Relaxed structures: V

In pure V, a fraction x of the V atoms was replaced by Hf. Every composition used one cell of 4 atoms, and the atoms and the lattice relaxed.

V (Im-3m), relaxed in r2SCAN (VASP):
{"group": "Im-3m", "cell": {"a": 2.986}, "sites": [["V", "2a", 0, 0, 0]]}

V (Im-3m), relaxed in WC (GPAW):
{"group": "Im-3m", "cell": {"a": 2.969}, "sites": [["V", "2a", 0, 0, 0]]}

HfV3 (Fm-3m), unstable to distortion according to a learned potential, relaxed in r2SCAN (VASP):
{"group": "Fm-3m", "cell": {"a": 6.252}, "sites": [["Hf", "4a", 0, 0, 0], ["V", "4b", 0, 0, 0.5], ["V", "8c", 0.25, 0.25, 0.25]]}

HfV3 (Fm-3m), unstable to distortion according to a learned potential, relaxed in PBEsol (Quantum ESPRESSO):
{"group": "Fm-3m", "cell": {"a": 6.196}, "sites": [["Hf", "4a", 0, 0, 0], ["V", "4b", 0, 0, 0.5], ["V", "8c", 0.25, 0.25, 0.25]]}

HfV (Pm-3m), spin-polarized, relaxed in r2SCAN (VASP):
{"group": "Pm-3m", "cell": {"a": 3.346}, "sites": [["Hf", "1a", 0, 0, 0], ["V", "1b", 0.5, 0.5, 0.5]]}

HfV (Pm-3m), spin-polarized, relaxed in WC (GPAW):
{"group": "Pm-3m", "cell": {"a": 3.277}, "sites": [["Hf", "1a", 0, 0, 0], ["V", "1b", 0.5, 0.5, 0.5]]}

Hf3V (Fm-3m), spin-polarized, unstable to distortion according to a learned potential, relaxed in r2SCAN (VASP) (doubtful: the run may have ended in a false, metastable or unconverged electronic or spin state):
{"group": "Fm-3m", "cell": {"a": 6.806}, "sites": [["Hf", "4a", 0, 0, 0], ["Hf", "8c", 0.25, 0.25, 0.25], ["V", "4b", 0, 0, 0.5]]}

Hf3V (Fm-3m), spin-polarized, unstable to distortion according to a learned potential, relaxed in PBEsol (Quantum ESPRESSO):
{"group": "Fm-3m", "cell": {"a": 6.771}, "sites": [["Hf", "4a", 0, 0, 0], ["Hf", "8c", 0.25, 0.25, 0.25], ["V", "4b", 0, 0, 0.5]]}

Hf (Im-3m), relaxed in r2SCAN (VASP):
{"group": "Im-3m", "cell": {"a": 3.535}, "sites": [["Hf", "2a", 0, 0, 0]]}

Hf (Im-3m), relaxed in WC (GPAW):
{"group": "Im-3m", "cell": {"a": 3.501}, "sites": [["Hf", "2a", 0, 0, 0]]}
